Computed properties of PbTiO2Se (Pmm2)

This crystal was modelled from PbTiO2S (Pmm2; itself made from PbTiO3 by substitution) by replacing S by Se.

We optimised the atoms and lattice with plane-wave PBEsol in VASP, keeping the symmetry. For comparison we relaxed it with the machine-learned potential SevenNet-0.

Computing times, on virtual CPUs of a shared server
Method | k-points | One run
PBEsol (VASP) | 10×8×8 | 3.9 min on 1 CPU
SevenNet-0 | n/a | under 1 s on 1 CPU
One run is the wall time to compute the 5-atom cell from scratch, at fixed geometry with those k-points, plus any analysis of its bands, orbitals and charges, which differs between methods.

A machine-learned potential finds that this structure, once disturbed, distorts and gains at least 91 meV per atom.

data_PbTiO2Se
_symmetry_space_group_name_H-M 'Pmm2'
_symmetry_Int_Tables_number 25
_cell_length_a 3.696
_cell_length_b 5.048
_cell_length_c 4.687
_cell_angle_alpha 90
_cell_angle_beta 90
_cell_angle_gamma 90
loop_
_atom_site_label
_atom_site_fract_x
_atom_site_fract_y
_atom_site_fract_z
O1 0 0.5 0.5179
O2 0.5 0.5 0.9848
Se1 0.5 0 0.5144
Ti1 0.5 0.5 0.6168
Pb1 0 0 0.0563

Ti has 3 O at 1.72 to 1.91 and 2 Se at 2.57 Å.

Method | Formation energy (eV/atom) | Volume per atom (Å³)
PBEsol | −1.722 | 17.49
SevenNet-0 | −1.735 | 18.42

It has no band gap in PBEsol.

At 0 K, SevenNet-0 finds it unstable, with imaginary vibration at the zone centre (down to 86i cm⁻¹).